Relaxed structures: TaSi2

In TaSi2, one Ta atom in 9 was replaced by Ag or Bi. All runs used one cell of 27 atoms, in which the atoms and the lattice relaxed.

TaSi2 (P3112), relaxed in r2SCAN-L (VASP):
{"group": "P3_112", "cell": {"a": 4.792, "c": 6.564}, "sites": [["Si", "3b", 0.1581, 0.3163, "1/6"], ["Si", "3b", 0.3165, 0.1582, 0.5], ["Ta", "3b", 0.0002, 0.5001, 0.5]]}

Ag substituting for Ta in TaSi2 (P3112), 1 in 9, relaxed in r2SCAN (VASP):
27
Lattice="2.3793 4.1465 -6.645 2.3793 -4.1465 -6.645 -4.7494 0 -6.6416" pbc="T T T"
Ta -1.184 -2.083 -15.504
Si 1.141 -0.68 -15.478
Si -1.13 0.677 -15.495
Si 0.006 -1.243 -13.288
Ta 2.402 -0.009 -13.277
Si 0.006 1.249 -13.288
Ta 1.197 -2.083 -11.071
Si -1.129 -0.68 -11.097
Si 3.632 -0.681 -11.069
Si 1.142 0.677 -11.08
Ta -1.152 2.102 -11.079
Si -1.207 -3.484 -10.992
Ta -1.215 -2.044 -8.851
Si -3.588 -0.665 -8.913
Si 1.13 -0.681 -8.865
Si -1.16 0.662 -8.938
Si 1.236 -3.472 -8.846
Ta 1.2 2.056 -8.826
Si 2.32 -2.782 -6.684
Si 0.049 -1.369 -6.678
Ta 2.359 -0.009 -6.657
Ag -2.373 0.04 -6.643
Si 0.062 1.365 -6.605
Si 2.334 2.778 -6.611
Ta 1.183 -2.09 -4.463
Si -1.158 -0.665 -4.373
Si 1.146 0.675 -4.443

Ag substituting for Ta in TaSi2 (P3112), 1 in 9, relaxed in PBEsol (VASP):
27
Lattice="2.3711 4.1312 -6.6376 2.3711 -4.1312 -6.6376 -4.7301 0 -6.6332" pbc="T T T"
Ta -1.177 -2.076 -15.486
Si 1.145 -0.679 -15.462
Si -1.129 0.677 -15.478
Si 0.008 -1.249 -13.272
Ta 2.395 -0.009 -13.262
Si 0.008 1.256 -13.272
Ta 1.193 -2.076 -11.058
Si -1.128 -0.679 -11.082
Si 3.614 -0.68 -11.056
Si 1.145 0.677 -11.067
Ta -1.148 2.093 -11.066
Si -1.196 -3.467 -10.989
Si -3.571 -0.666 -8.896
Si 1.132 -0.68 -8.855
Si -1.159 0.664 -8.918
Si 1.228 -3.457 -8.836
Ta -1.207 -2.039 -8.841
Ta 1.196 2.05 -8.816
Si 2.322 -2.768 -6.67
Si 0.042 -1.366 -6.667
Ag -2.363 0.034 -6.635
Ta 2.351 -0.009 -6.649
Si 0.053 1.363 -6.603
Si 2.333 2.765 -6.607
Ta 1.179 -2.081 -4.458
Si -1.155 -0.666 -4.373
Si 1.147 0.675 -4.438

Ag substituting for Ta in TaSi2 (P3112), 1 in 9, relaxed in r2SCAN-L (VASP):
27
Lattice="2.3869 4.1598 -6.6491 2.3869 -4.1598 -6.6491 -4.7653 0 -6.6461" pbc="T T T"
Ta -1.189 -2.088 -15.517
Si 1.145 -0.681 -15.489
Si -1.135 0.676 -15.506
Si 0.006 -1.242 -13.296
Ta 2.41 -0.01 -13.285
Si 0.006 1.249 -13.296
Ta 1.2 -2.088 -11.075
Si -1.134 -0.681 -11.104
Si 3.644 -0.682 -11.076
Si 1.146 0.676 -11.086
Ta -1.156 2.108 -11.085
Si -1.215 -3.498 -10.997
Si 1.241 -3.486 -8.852
Ta -1.219 -2.052 -8.858
Si -3.601 -0.666 -8.918
Si 1.133 -0.682 -8.87
Si -1.161 0.661 -8.947
Ta 1.204 2.062 -8.835
Si 2.322 -2.79 -6.69
Si 0.049 -1.371 -6.682
Ta 2.366 -0.01 -6.661
Ag -2.381 0.048 -6.647
Si 0.067 1.37 -6.607
Si 2.341 2.789 -6.615
Ta 1.185 -2.098 -4.462
Si -1.162 -0.666 -4.376
Si 1.149 0.673 -4.445

Bi substituting for Ta in TaSi2 (P3112), 1 in 9, relaxed in r2SCAN (VASP):
27
Lattice="2.3903 4.1946 -6.7116 2.3903 -4.1946 -6.7116 -4.826 0 -6.7278" pbc="T T T"
Ta -1.209 -2.094 -15.698
Si -1.19 0.675 -15.672
Si 1.124 -0.694 -15.645
Si -0.03 -1.225 -13.434
Ta 2.391 -0.003 -13.42
Si -0.03 1.191 -13.434
Ta 1.149 -2.094 -11.17
Si -1.184 -0.694 -11.223
Si 3.638 -0.669 -11.163
Si 1.13 0.675 -11.196
Ta -1.177 2.143 -11.231
Si -1.27 -3.485 -11.015
Si -3.706 -0.7 -9.116
Si -1.181 0.71 -9.142
Si 1.128 -0.669 -8.977
Si 1.214 -3.498 -8.942
Ta -1.274 -2.052 -8.926
Ta 1.179 2.065 -8.924
Si 2.263 -2.758 -6.799
Si 0.128 -1.434 -6.775
Bi -2.421 -0.034 -6.722
Ta 2.375 -0.003 -6.72
Si 2.247 2.761 -6.653
Si 0.112 1.436 -6.629
Ta 1.197 -2.13 -4.505
Si 1.161 0.696 -4.487
Si -1.135 -0.7 -4.329

Bi substituting for Ta in TaSi2 (P3112), 1 in 9, relaxed in PBEsol (VASP):
27
Lattice="2.3851 4.1776 -6.6989 2.3851 -4.1776 -6.6989 -4.8065 0 -6.712" pbc="T T T"
Ta -1.203 -2.087 -15.659
Si 1.132 -0.696 -15.615
Si -1.184 0.677 -15.639
Si -0.024 -1.227 -13.407
Ta 2.387 -0.003 -13.394
Si -0.024 1.2 -13.407
Ta 1.154 -2.087 -11.154
Si -1.181 -0.696 -11.198
Si 1.136 0.677 -11.175
Ta -1.172 2.132 -11.207
Si 3.62 -0.672 -11.143
Si -1.267 -3.472 -11.002
Si -3.691 -0.698 -9.087
Si -1.167 0.706 -9.112
Si 1.138 -0.672 -8.958
Si 1.204 -3.481 -8.924
Ta -1.261 -2.046 -8.908
Ta 1.18 2.058 -8.908
Si 2.267 -2.753 -6.773
Si 0.119 -1.423 -6.752
Bi -2.409 -0.024 -6.708
Ta 2.371 -0.003 -6.707
Si 2.254 2.754 -6.651
Si 0.106 1.425 -6.629
Ta 1.193 -2.12 -4.494
Si 1.169 0.697 -4.478
Si -1.128 -0.698 -4.329

Bi substituting for Ta in TaSi2 (P3112), 1 in 9, relaxed in r2SCAN-L (VASP):
27
Lattice="2.3991 4.204 -6.7161 2.3991 -4.204 -6.7161 -4.8462 0 -6.7333" pbc="T T T"
Ta -1.216 -2.099 -15.711
Si 1.126 -0.695 -15.658
Si -1.199 0.676 -15.682
Si -0.032 -1.221 -13.444
Ta 2.398 -0.004 -13.431
Si -0.032 1.197 -13.444
Ta 1.152 -2.099 -11.176
Si -1.191 -0.695 -11.229
Si 3.653 -0.668 -11.171
Si 1.135 0.676 -11.205
Ta -1.182 2.147 -11.24
Si -1.281 -3.495 -11.021
Si -1.182 0.709 -9.15
Si -3.724 -0.705 -9.118
Si 1.219 -3.515 -8.953
Si 1.129 -0.668 -8.983
Ta -1.281 -2.057 -8.931
Ta 1.181 2.068 -8.934
Si 2.261 -2.765 -6.81
Si 0.128 -1.433 -6.78
Bi -2.431 -0.019 -6.728
Ta 2.385 -0.004 -6.723
Si 2.255 2.771 -6.658
Si 0.122 1.439 -6.627
Ta 1.202 -2.136 -4.504
Si 1.164 0.689 -4.485
Si -1.138 -0.705 -4.338
